Relaxed structures: UAuSb2

In UAuSb2, one Sb atom in 16 (8-fold site) was replaced by In, Pb or Bi. All runs used one cell of 32 atoms, in which the atoms and the lattice relaxed.

UAuSb2 (P4/nmm), spin-polarized, relaxed in PBEsol:
{"group": "P4/nmm", "origin": 2, "cell": {"a": 4.346, "c": 9.647}, "sites": [["Au", "2b", 0.25, 0.75, 0.5], ["Sb", "2a", 0.25, 0.75, 0], ["Sb", "2c", 0.25, 0.25, 0.6986], ["U", "2c", 0.25, 0.25, 0.2483]]}

In substituting for Sb (8-fold site) in UAuSb2 (P4/nmm), 1 in 16, spin-polarized, relaxed in PBEsol:
{"group": "I4mm", "cell": {"a": 6.158, "c": 38.423}, "sites": [["Au", "8c", 0.2495, 0.2495, 0.876], ["Au", "8c", 0.2497, 0.2497, 0.1248], ["In", "2a", 0, 0, 0.9235], ["Sb", "2a", 0, 0, 0.1746], ["Sb", "2a", 0, 0, 0.4247], ["Sb", "2a", 0, 0, 0.6744], ["Sb", "4b", 0, 0.5, 0.0749], ["Sb", "4b", 0, 0.5, 0.3263], ["Sb", "8c", 0.2493, 0.2493, 0.7501], ["Sb", "8c", 0.2495, 0.2495, 0.9994], ["U", "2a", 0, 0, 0.0619], ["U", "2a", 0, 0, 0.3117], ["U", "2a", 0, 0, 0.562], ["U", "2a", 0, 0, 0.813], ["U", "4b", 0, 0.5, 0.1878], ["U", "4b", 0, 0.5, 0.4375]]}
